MnGaAlO4 (Imma)

The starting structure is that of NiAl2O4 (Imma), with Ni replaced by Mn, and the Al on one of its sites replaced by Ga.

VASP relaxed the atoms and the lattice in PBE+U, with PBE PAW potentials (O, Al, Mn_pv, Ga_d), a 520 eV cutoff, Gaussian smearing of 0.05 eV, U = 3.9 eV on Mn d and 5×5×5 k-points along the computed cell's own vectors. r2SCAN was run once at that geometry, with no U, from the same starting spins. The spins are collinear and spin–orbit coupling is left out, so no moment has an orbital part. An atom's moment is the part within a sphere round it, so the atoms' moments needn't add up to the cell's. In a test, such moments on V to Ni lay typically 0.2 to 0.4 μB from measured ordered moments. In a test, a search of spin orders like the one below ended with antiparallel spins for three in four known antiferromagnets, and with parallel ones for seven in eight ferromagnets.

Computing times, on virtual CPUs of a shared Intel Xeon server
Method | k-points | Work | Runs | Total CPU time
PBE+U (VASP) | 5×5×5 | 1 cell of 14 atoms, relaxed | 7 | 89 min
r2SCAN (VASP) | 5×5×5 | 1 cell of 14 atoms, fixed geometry | 1 | 22 min
A total includes any relaxation, mostly from another method's geometry, and further runs for band edges, spin states, other properties or references, whose cells and meshes can differ.

The PBE+U formation energy is against the pure elements, each relaxed by the same method but with no U on Mn. It includes the fitted corrections of Wang et al. (2021) that the Materials Project uses: −0.687 eV for each O and −1.668 eV for each Mn. In a test on known compounds, such values lay typically 0.05 eV per atom from measured enthalpies, and over 0.18 in one case of ten. It doesn't show whether the crystal is stable against other compounds.

The crystal is orthorhombic (Imma). Its 14-atom cell in extended XYZ format, in Å:
14
Lattice="-2.9257 3.0333 4.2069 2.9257 -3.0333 4.2069 2.9257 3.0333 -4.2069" pbc="T T T"
O 0 2.977 2.214
O 0 0.056 2.214
O 2.926 2.977 1.993
O 2.926 0.056 1.993
O 4.351 1.517 0.069
O 1.5 1.517 0.069
O 1.426 1.517 4.137
O -1.426 1.517 4.137
Al 0 1.517 1.158
Al 2.926 1.517 3.049
Mn 1.463 1.517 -2.103
Mn 1.463 -1.517 2.103
Ga 2.926 0 0
Ga 0 0 4.207

Spin moments in μB, in the same order of atoms:
PBE+U: 0.00 0.00 0.00 0.00 −0.02 0.02 0.02 −0.02 0.00 0.00 4.59 −4.59 0.00 0.00
r2SCAN: 0.00 0.00 0.00 0.00 −0.04 0.04 0.04 −0.04 0.00 0.00 4.50 −4.50 0.00 0.00

Property | Method and value
Net spin moment of the 14-atom cell | PBE+U gives 0.00 μB, r2SCAN gives 0.00 μB
Formation energy | PBE+U gives −2.532 eV/atom
Volume | PBE+U gives 10.67 Å³ per atom

In PBE+U the state given has antiparallel spins that cancel, and a gap at the computed k-points. Its spins started with sizes of 5 μB on Mn. The crystal was first relaxed from a start with parallel spins, and two other patterns of signs were then tried at that geometry. The lower lay 39 meV per atom of Mn below the first state, so it was relaxed in its turn and is the one given. The first had parallel spins, with a net moment of 10.00 μB for this cell. An order that wasn't tried may lie lower. The relaxation kept the symmetry of the atoms and their starting spins. Any distortions of under 0.02 Å were then averaged out.